Relaxed structures: MgCN2

In MgCN2, every C atom was replaced by Ge or Sn. Each began in the structure of MgCN2, and the atoms and the lattice relaxed within its symmetry.

MgCN2 (R-3m), relaxed in AM05 (VASP):
{"group": "R-3m", "cell": {"a": 3.271, "c": 14.162}, "sites": [["C", "3b", 0, 0, 0.5], ["Mg", "3a", 0, 0, 0], ["N", "6c", 0, 0, 0.4131]]}

MgCN2 (R-3m), relaxed in revTPSS (VASP):
{"group": "R-3m", "cell": {"a": 3.274, "c": 14.19}, "sites": [["C", "3b", 0, 0, 0.5], ["Mg", "3a", 0, 0, 0], ["N", "6c", 0, 0, 0.4132]]}

MgGeN2 (R-3m), unstable to distortion according to a learned potential, relaxed in PBE (ABINIT):
{"group": "R-3m", "cell": {"a": 3.45, "c": 16.593}, "sites": [["Ge", "3b", 0, 0, 0.5], ["Mg", "3a", 0, 0, 0], ["N", "6c", 0, 0, 0.3976]]}

MgGeN2 (R-3m), unstable to distortion according to a learned potential, relaxed in AM05 (VASP):
{"group": "R-3m", "cell": {"a": 3.419, "c": 16.571}, "sites": [["Ge", "3b", 0, 0, 0.5], ["Mg", "3a", 0, 0, 0], ["N", "6c", 0, 0, 0.3966]]}

MgGeN2 (R-3m), unstable to distortion according to a learned potential, relaxed in revTPSS (VASP):
{"group": "R-3m", "cell": {"a": 3.395, "c": 16.523}, "sites": [["Ge", "3b", 0, 0, 0.5], ["Mg", "3a", 0, 0, 0], ["N", "6c", 0, 0, 0.3972]]}

MgSnN2 (R-3m), unstable to distortion according to a learned potential, relaxed in PBE (ABINIT):
{"group": "R-3m", "cell": {"a": 3.527, "c": 17.662}, "sites": [["Mg", "3a", 0, 0, 0], ["N", "6c", 0, 0, 0.391], ["Sn", "3b", 0, 0, 0.5]]}

MgSnN2 (R-3m), unstable to distortion according to a learned potential, relaxed in AM05 (VASP):
{"group": "R-3m", "cell": {"a": 3.482, "c": 17.53}, "sites": [["Mg", "3a", 0, 0, 0], ["N", "6c", 0, 0, 0.3908], ["Sn", "3b", 0, 0, 0.5]]}

MgSnN2 (R-3m), unstable to distortion according to a learned potential, relaxed in revTPSS (VASP):
{"group": "R-3m", "cell": {"a": 3.466, "c": 17.676}, "sites": [["Mg", "3a", 0, 0, 0], ["N", "6c", 0, 0, 0.3903], ["Sn", "3b", 0, 0, 0.5]]}
